Crystal record: SrPt2GaGe (P4/nmm)

The starting structure is a calculated one from the Open Quantum Materials Database.

Method
r2SCAN: meta-GGA DFT (our DFT code), gave the structure
HSE06: hybrid DFT (our DFT code), at the r2SCAN geometry
PBEsol: plane-wave DFT (our DFT code), relaxed for itself
PET-OMat-S: machine-learned potential, relaxed for itself

Computing times, on virtual CPUs of a shared AMD EPYC server
Method | k-points | One run
r2SCAN (our DFT code) | 7×7×3 | 49 s on 1 CPU
r2SCAN (VASP) | 7×7×3 | not given
PBEsol (our DFT code) | 7×7×3 | 27 s on 1 CPU
TM (VASP) | 7×7×3 | not given
r2SCAN+D3(BJ) (our DFT code) | 7×7×3 | 30 s on 1 CPU
HSE06 (our DFT code) | 7×7×3 | 68 s on 6 CPUs
PET-OMat-S | n/a | under 1 s on 1 CPU
One run is the wall time to compute the 10-atom cell from scratch, at fixed geometry with those k-points, plus any analysis of its bands, orbitals and charges, which differs between methods.

HSE06 tends to make a metal's bands too wide and its moments too large, so a GGA is often nearer to measurement. The density of states is a broadened average over interpolated bands, and can be 20% or more from the value at the Fermi level itself.

Structure
The crystal is tetragonal (P4/nmm). Its primitive cell in extended XYZ format, in Å:
10
Lattice="4.3593 0 0 0 4.3593 0 0 0 10.3779" pbc="T T T"
Ga 0 0 5.189
Ga 2.18 2.18 5.189
Ge 2.18 0 9.083
Ge 0 2.18 1.295
Sr 2.18 0 2.59
Sr 0 2.18 7.788
Pt 0 0 0
Pt 2.18 2.18 0
Pt 2.18 0 6.551
Pt 0 2.18 3.827

Stability
At 0 K, PET-OMat-S finds almost no stiffness against one strain.

Properties
Property | Method and value
Formation energy (eV/atom) | r2SCAN gives −0.899, PBEsol gives −0.836, PET-OMat-S gives −0.825
Volume per atom (Å³) | r2SCAN gives 19.72, PBEsol gives 19.34, PET-OMat-S gives 20.16
Bulk modulus (GPa) | PBEsol gives 106
Density of states at E_F (states/eV per atom) | r2SCAN gives 0.52, HSE06 gives 0.45, PBEsol gives 0.57
Highest phonon at Γ (cm⁻¹) | PBEsol gives 216, PET-OMat-S gives 201

It has no band gap in r2SCAN. It has none in HSE06 either.